MoCu6Zn (P4/mmm)

This crystal was modelled from MoPd6Zn (P4/mmm) by replacing Pd by Cu.

Method
Our DFT code relaxed the cell in r2SCAN, with our DFT code's soft PAW datasets, plane waves to 500 eV, Gaussian smearing of 0.1 eV. A copy was also relaxed with the hybrid HSE06 (our DFT code), PBEsol (our DFT code) and the machine-learned potential MACE-MPA-0.

Computing times, on virtual CPUs of a shared Intel Xeon server
Method | k-points | One run
r2SCAN (our DFT code) | 9×9×5 | 66 s on 1 CPU
PBEsol (our DFT code) | 9×9×5 | 46 s on 1 CPU
r2SCAN-L (VASP) | 9×9×5 | not given
r2SCAN+rVV10 (our DFT code) | 9×9×5 | 93 s on 1 CPU
HSE06 (our DFT code) | 7×7×4 | 69 s on 4 CPUs
MACE-MPA-0 | n/a | under 1 s on 1 CPU
One run is the wall time to compute the 8-atom cell from scratch, at fixed geometry with those k-points, plus any analysis of its bands, orbitals and charges, which differs between methods.

HSE06 tends to make a metal's bands too wide and its moments too large, so a GGA is often nearer to measurement. The density of states is a broadened average over interpolated bands, and can be 20% or more from the value at the Fermi level itself.

Structure
data_MoCu6Zn
_symmetry_space_group_name_H-M 'P4/mmm'
_symmetry_Int_Tables_number 123
_cell_length_a 3.754
_cell_length_b 3.754
_cell_length_c 7.012
_cell_angle_alpha 90
_cell_angle_beta 90
_cell_angle_gamma 90
loop_
_atom_site_label
_atom_site_fract_x
_atom_site_fract_y
_atom_site_fract_z
Zn1 0 0 0.5
Mo1 0 0 0
Cu1 0.5 0.5 0
Cu2 0.5 0.5 0.5
Cu3 0 0.5 0.2548

Properties
Property | r2SCAN | HSE06 | PBEsol | MACE-MPA-0
Formation energy (eV/atom) | 0.194 | 0.255 | 0.182 | 0.168
Volume per atom (Å³) | 12.35 | 12.74 | 12.19 | 12.86
Bulk modulus (GPa) | n/a | 140 | 170 | 139
Density of states at E_F (states/eV per atom) | 0.67 | 0.43 | 0.71 | n/a
Shear modulus (GPa) | n/a | 43 | 53 | 43
Debye temperature from elasticity (K) | n/a | 315 | 349 | 317
Highest phonon at Γ (cm⁻¹) | 248 | 235 | 251 | 220

It has no band gap in r2SCAN, and the states at the Fermi level are mainly Mo d and Cu d. It has none in HSE06 either.

Stability
At 0 K, r2SCAN finds no imaginary vibration at the zone centre. In r2SCAN it is unstable against its elements.